Relaxed structures: Si3GeSn2

A uniaxial stress strained Si3GeSn2 along [001]. Positive strain is tensile. Indices refer to the conventional cell of the ordered crystal (Imm2). The atoms and the rest of the lattice relaxed, so that the only stress is the imposed one.

Si3GeSn2 (Imm2), relaxed in LDA (GPAW):
{"group": "Imm2", "cell": {"a": 4.049, "b": 4.099, "c": 17.476}, "sites": [["Ge", "2b", 0, 0.5, 0.2648], ["Si", "2a", 0, 0, 0.4851], ["Si", "2a", 0, 0, 0.8407], ["Si", "2b", 0, 0.5, 0.9123], ["Sn", "2a", 0, 0, 0.1755], ["Sn", "2b", 0, 0.5, 0.5715]]}

Si3GeSn2 (Imm2), relaxed in SCAN (VASP):
{"group": "Imm2", "cell": {"a": 4.088, "b": 4.126, "c": 17.675}, "sites": [["Ge", "2a", 0, 0, 0.2651], ["Si", "2a", 0, 0, 0.9125], ["Si", "2b", 0, 0.5, 0.4848], ["Si", "2b", 0, 0.5, 0.8407], ["Sn", "2a", 0, 0, 0.5718], ["Sn", "2b", 0, 0.5, 0.1751]]}

Si3GeSn2 (Imm2), -1.6% uniaxial strain along [001], relaxed in r2SCAN (VASP):
{"group": "Imm2", "cell": {"a": 4.116, "b": 4.149, "c": 17.412}, "sites": [["Ge", "2b", 0, 0.5, 0.2653], ["Si", "2a", 0, 0, 0.4848], ["Si", "2a", 0, 0, 0.8405], ["Si", "2b", 0, 0.5, 0.9124], ["Sn", "2a", 0, 0, 0.1754], ["Sn", "2b", 0, 0.5, 0.5716]]}

Si3GeSn2 (Imm2), -1.6% uniaxial strain along [001], relaxed in PBEsol (VASP):
{"group": "Imm2", "cell": {"a": 4.106, "b": 4.148, "c": 17.332}, "sites": [["Ge", "2a", 0, 0, 0.2656], ["Si", "2a", 0, 0, 0.9122], ["Si", "2b", 0, 0.5, 0.4845], ["Si", "2b", 0, 0.5, 0.8409], ["Sn", "2a", 0, 0, 0.5712], ["Sn", "2b", 0, 0.5, 0.1756]]}

Si3GeSn2 (Imm2), -1.6% uniaxial strain along [001], relaxed in SCAN (VASP):
{"group": "Imm2", "cell": {"a": 4.107, "b": 4.147, "c": 17.39}, "sites": [["Ge", "2a", 0, 0, 0.2653], ["Si", "2a", 0, 0, 0.9123], ["Si", "2b", 0, 0.5, 0.4846], ["Si", "2b", 0, 0.5, 0.8408], ["Sn", "2a", 0, 0, 0.5717], ["Sn", "2b", 0, 0.5, 0.1753]]}

Si3GeSn2 (Imm2), -0.8% uniaxial strain along [001], relaxed in r2SCAN (VASP):
{"group": "Imm2", "cell": {"a": 4.107, "b": 4.139, "c": 17.554}, "sites": [["Ge", "2a", 0, 0, 0.2652], ["Si", "2a", 0, 0, 0.9125], ["Si", "2b", 0, 0.5, 0.4849], ["Si", "2b", 0, 0.5, 0.8405], ["Sn", "2a", 0, 0, 0.5717], ["Sn", "2b", 0, 0.5, 0.1753]]}

Si3GeSn2 (Imm2), -0.8% uniaxial strain along [001], relaxed in PBEsol (VASP):
{"group": "Imm2", "cell": {"a": 4.095, "b": 4.138, "c": 17.472}, "sites": [["Ge", "2a", 0, 0, 0.2654], ["Si", "2a", 0, 0, 0.9123], ["Si", "2b", 0, 0.5, 0.4847], ["Si", "2b", 0, 0.5, 0.8408], ["Sn", "2a", 0, 0, 0.5713], ["Sn", "2b", 0, 0.5, 0.1756]]}

Si3GeSn2 (Imm2), -0.8% uniaxial strain along [001], relaxed in SCAN (VASP):
{"group": "Imm2", "cell": {"a": 4.098, "b": 4.137, "c": 17.531}, "sites": [["Ge", "2a", 0, 0, 0.2652], ["Si", "2a", 0, 0, 0.9124], ["Si", "2b", 0, 0.5, 0.4847], ["Si", "2b", 0, 0.5, 0.8408], ["Sn", "2a", 0, 0, 0.5718], ["Sn", "2b", 0, 0.5, 0.1752]]}

Si3GeSn2 (Imm2), +0.8% uniaxial strain along [001], relaxed in r2SCAN (VASP):
{"group": "Imm2", "cell": {"a": 4.09, "b": 4.119, "c": 17.837}, "sites": [["Ge", "2b", 0, 0.5, 0.265], ["Si", "2a", 0, 0, 0.4851], ["Si", "2a", 0, 0, 0.8403], ["Si", "2b", 0, 0.5, 0.9126], ["Sn", "2a", 0, 0, 0.1752], ["Sn", "2b", 0, 0.5, 0.5718]]}

Si3GeSn2 (Imm2), +0.8% uniaxial strain along [001], relaxed in PBEsol (VASP):
{"group": "Imm2", "cell": {"a": 4.073, "b": 4.12, "c": 17.754}, "sites": [["Ge", "2b", 0, 0.5, 0.2652], ["Si", "2a", 0, 0, 0.4849], ["Si", "2a", 0, 0, 0.8407], ["Si", "2b", 0, 0.5, 0.9123], ["Sn", "2a", 0, 0, 0.1755], ["Sn", "2b", 0, 0.5, 0.5714]]}

Si3GeSn2 (Imm2), +0.8% uniaxial strain along [001], relaxed in SCAN (VASP):
{"group": "Imm2", "cell": {"a": 4.08, "b": 4.117, "c": 17.814}, "sites": [["Ge", "2a", 0, 0, 0.265], ["Si", "2a", 0, 0, 0.9126], ["Si", "2b", 0, 0.5, 0.4848], ["Si", "2b", 0, 0.5, 0.8407], ["Sn", "2a", 0, 0, 0.5719], ["Sn", "2b", 0, 0.5, 0.175]]}

Si3GeSn2 (Imm2), +1.6% uniaxial strain along [001], relaxed in r2SCAN (VASP):
{"group": "Imm2", "cell": {"a": 4.081, "b": 4.11, "c": 17.978}, "sites": [["Ge", "2a", 0, 0, 0.2649], ["Si", "2a", 0, 0, 0.9127], ["Si", "2b", 0, 0.5, 0.4852], ["Si", "2b", 0, 0.5, 0.8402], ["Sn", "2a", 0, 0, 0.5719], ["Sn", "2b", 0, 0.5, 0.1751]]}

Si3GeSn2 (Imm2), +1.6% uniaxial strain along [001], relaxed in PBEsol (VASP):
{"group": "Imm2", "cell": {"a": 4.062, "b": 4.113, "c": 17.895}, "sites": [["Ge", "2b", 0, 0.5, 0.2651], ["Si", "2a", 0, 0, 0.4849], ["Si", "2a", 0, 0, 0.8407], ["Si", "2b", 0, 0.5, 0.9123], ["Sn", "2a", 0, 0, 0.1755], ["Sn", "2b", 0, 0.5, 0.5713]]}

Si3GeSn2 (Imm2), +1.6% uniaxial strain along [001], relaxed in LDA (GPAW):
{"group": "Imm2", "cell": {"a": 4.024, "b": 4.082, "c": 17.756}, "sites": [["Ge", "2a", 0, 0, 0.2646], ["Si", "2a", 0, 0, 0.9124], ["Si", "2b", 0, 0.5, 0.4853], ["Si", "2b", 0, 0.5, 0.8406], ["Sn", "2a", 0, 0, 0.5715], ["Sn", "2b", 0, 0.5, 0.1756]]}

Si3GeSn2 (Imm2), +1.6% uniaxial strain along [001], relaxed in SCAN (VASP):
{"group": "Imm2", "cell": {"a": 4.071, "b": 4.107, "c": 17.955}, "sites": [["Ge", "2b", 0, 0.5, 0.2649], ["Si", "2a", 0, 0, 0.4849], ["Si", "2a", 0, 0, 0.8406], ["Si", "2b", 0, 0.5, 0.9126], ["Sn", "2a", 0, 0, 0.175], ["Sn", "2b", 0, 0.5, 0.5719]]}

Si3GeSn2 (Imm2), +1.6% uniaxial strain along [001], other dimensions held, relaxed in r2SCAN (VASP):
{"group": "Imm2", "cell": {"a": 4.098, "b": 4.129, "c": 17.978}, "sites": [["Ge", "2b", 0, 0.5, 0.2649], ["Si", "2a", 0, 0, 0.4853], ["Si", "2a", 0, 0, 0.8403], ["Si", "2b", 0, 0.5, 0.9127], ["Sn", "2a", 0, 0, 0.1751], ["Sn", "2b", 0, 0.5, 0.5719]]}

Si3GeSn2 (Imm2), +1.6% uniaxial strain along [001], other dimensions held, relaxed in PBEsol (VASP):
{"group": "Imm2", "cell": {"a": 4.084, "b": 4.129, "c": 17.895}, "sites": [["Ge", "2a", 0, 0, 0.2651], ["Si", "2a", 0, 0, 0.9124], ["Si", "2b", 0, 0.5, 0.485], ["Si", "2b", 0, 0.5, 0.8407], ["Sn", "2a", 0, 0, 0.5714], ["Sn", "2b", 0, 0.5, 0.1754]]}

Si3GeSn2 (Imm2), +1.6% uniaxial strain along [001], other dimensions held, relaxed in SCAN (VASP):
{"group": "Imm2", "cell": {"a": 4.089, "b": 4.126, "c": 17.955}, "sites": [["Ge", "2a", 0, 0, 0.2649], ["Si", "2a", 0, 0, 0.9127], ["Si", "2b", 0, 0.5, 0.4849], ["Si", "2b", 0, 0.5, 0.8406], ["Sn", "2a", 0, 0, 0.5719], ["Sn", "2b", 0, 0.5, 0.175]]}
